Crystal record: Cd4IrAuIn2 (P-6m2)

Cd4IrAuIn2 was built from Mg4IrPtIn2 (P-6m2) by replacing Pt by Au, then replacing Mg by Cd.

We optimised the atoms and lattice with plane-wave r2SCAN in our DFT code, keeping the symmetry. For comparison we relaxed it with PBEsol (our DFT code) and the machine-learned potential PET-MAD-S 1.6.

Computing times, on virtual CPUs of a shared AMD EPYC server
Method | k-points | One run
r2SCAN (our DFT code) | 10×10×5 | 80 s on 1 CPU
r2SCAN (VASP) | 10×10×5 | not given
PBEsol (our DFT code) | 10×10×5 | 58 s on 1 CPU
r2SCAN+SOC (our DFT code) | 10×10×5 | 96 s on 2 CPUs
mBEEF (VASP) | 10×10×5 | not given
HSE06 (our DFT code) | 8×8×4 | 58 s on 8 CPUs
PET-MAD-S 1.6 | n/a | under 1 s on 1 CPU
One run is the wall time to compute the 8-atom cell from scratch, at fixed geometry with those k-points, plus any analysis of its bands, orbitals and charges, which differs between methods.

The density of states is a broadened average over interpolated bands, and can be 20% or more from the value at the Fermi level itself.

{"space_group": "P-6m2 (No. 187)", "abc_angstrom": [4.656, 4.656, 8.837], "angles": [90, 90, 120], "sites": [["Cd", "2i", 0.6667, 0.3333, 0.3135], ["Cd", "2g", 0, 0, 0.1688], ["In", "1c", 0.3333, 0.6667, 0], ["In", "1d", 0.3333, 0.6667, 0.5], ["Ir", "1e", 0.6667, 0.3333, 0], ["Au", "1b", 0, 0, 0.5]]}

At 0 K, PET-MAD-S 1.6 finds no imaginary vibration in a supercell of 64 atoms.

Method | Formation energy (eV/atom) | Volume per atom (Å³) | Bulk modulus (GPa) | Density of states at E_F (states/eV per atom)
r2SCAN | −0.146 | 20.74 | n/a | 0.24
PBEsol | −0.092 | 20.24 | n/a | 0.25
PET-MAD-S 1.6 | −0.144 | 20.59 | 90 | n/a

It has no band gap in r2SCAN. It has none in HSE06 either.